Relaxed structures: TiRuIrAl

In TiRuIrAl, every Ti atom was replaced by Zr or Hf. Each began in the structure of TiRuIrAl, and the atoms and the lattice relaxed within its symmetry.

TiRuIrAl (F-43m), relaxed in HSE06 (our DFT code):
{"group": "F-43m", "cell": {"a": 6.037}, "sites": [["Al", "4b", 0, 0, 0.5], ["Ir", "4d", 0.25, 0.25, 0.75], ["Ru", "4c", 0.25, 0.25, 0.25], ["Ti", "4a", 0, 0, 0]]}

TiRuIrAl (F-43m), relaxed in r2SCAN+rVV10 (VASP):
{"group": "F-43m", "cell": {"a": 6.055}, "sites": [["Al", "4b", 0, 0, 0.5], ["Ir", "4d", 0.25, 0.25, 0.75], ["Ru", "4c", 0.25, 0.25, 0.25], ["Ti", "4a", 0, 0, 0]]}

TiRuIrAl (F-43m), relaxed in rev-vdW-DF2 (CP2K):
{"group": "F-43m", "cell": {"a": 6.074}, "sites": [["Al", "4b", 0, 0, 0.5], ["Ir", "4d", 0.25, 0.25, 0.75], ["Ru", "4c", 0.25, 0.25, 0.25], ["Ti", "4a", 0, 0, 0]]}

ZrRuIrAl (F-43m), relaxed in r2SCAN+rVV10 (VASP):
{"group": "F-43m", "cell": {"a": 6.274}, "sites": [["Al", "4b", 0, 0, 0.5], ["Ir", "4d", 0.25, 0.25, 0.75], ["Ru", "4c", 0.25, 0.25, 0.25], ["Zr", "4a", 0, 0, 0]]}

ZrRuIrAl (F-43m), relaxed in rev-vdW-DF2 (CP2K):
{"group": "F-43m", "cell": {"a": 6.292}, "sites": [["Al", "4b", 0, 0, 0.5], ["Ir", "4d", 0.25, 0.25, 0.75], ["Ru", "4c", 0.25, 0.25, 0.25], ["Zr", "4a", 0, 0, 0]]}

HfRuIrAl (F-43m), relaxed in HSE06 (our DFT code):
{"group": "F-43m", "cell": {"a": 6.237}, "sites": [["Al", "4b", 0, 0, 0.5], ["Hf", "4a", 0, 0, 0], ["Ir", "4d", 0.25, 0.25, 0.75], ["Ru", "4c", 0.25, 0.25, 0.25]]}

HfRuIrAl (F-43m), relaxed in rev-vdW-DF2 (CP2K):
{"group": "F-43m", "cell": {"a": 6.253}, "sites": [["Al", "4b", 0, 0, 0.5], ["Hf", "4a", 0, 0, 0], ["Ir", "4d", 0.25, 0.25, 0.75], ["Ru", "4c", 0.25, 0.25, 0.25]]}

HfRuIrAl (F-43m), held on the lattice of TiRuIrAl, relaxed in HSE06 (our DFT code):
{"group": "F-43m", "cell": {"a": 6.037}, "sites": [["Al", "4b", 0, 0, 0.5], ["Hf", "4a", 0, 0, 0], ["Ir", "4d", 0.25, 0.25, 0.75], ["Ru", "4c", 0.25, 0.25, 0.25]]}

HfRuIrAl (F-43m), held on the lattice of TiRuIrAl, relaxed in PBEsol (VASP):
{"group": "F-43m", "cell": {"a": 6.035}, "sites": [["Al", "4b", 0, 0, 0.5], ["Hf", "4a", 0, 0, 0], ["Ir", "4d", 0.25, 0.25, 0.75], ["Ru", "4c", 0.25, 0.25, 0.25]]}

HfRuIrAl (F-43m), held on the lattice of TiRuIrAl, relaxed in r2SCAN (our DFT code):
{"group": "F-43m", "cell": {"a": 6.061}, "sites": [["Al", "4b", 0, 0, 0.5], ["Hf", "4a", 0, 0, 0], ["Ir", "4d", 0.25, 0.25, 0.75], ["Ru", "4c", 0.25, 0.25, 0.25]]}

HfRuIrAl (F-43m), held on the lattice of TiRuIrAl, relaxed in r2SCAN+rVV10 (VASP):
{"group": "F-43m", "cell": {"a": 6.055}, "sites": [["Al", "4b", 0, 0, 0.5], ["Hf", "4a", 0, 0, 0], ["Ir", "4d", 0.25, 0.25, 0.75], ["Ru", "4c", 0.25, 0.25, 0.25]]}

HfRuIrAl (F-43m), held on the lattice of TiRuIrAl, relaxed in rev-vdW-DF2 (CP2K):
{"group": "F-43m", "cell": {"a": 6.074}, "sites": [["Al", "4b", 0, 0, 0.5], ["Hf", "4a", 0, 0, 0], ["Ir", "4d", 0.25, 0.25, 0.75], ["Ru", "4c", 0.25, 0.25, 0.25]]}
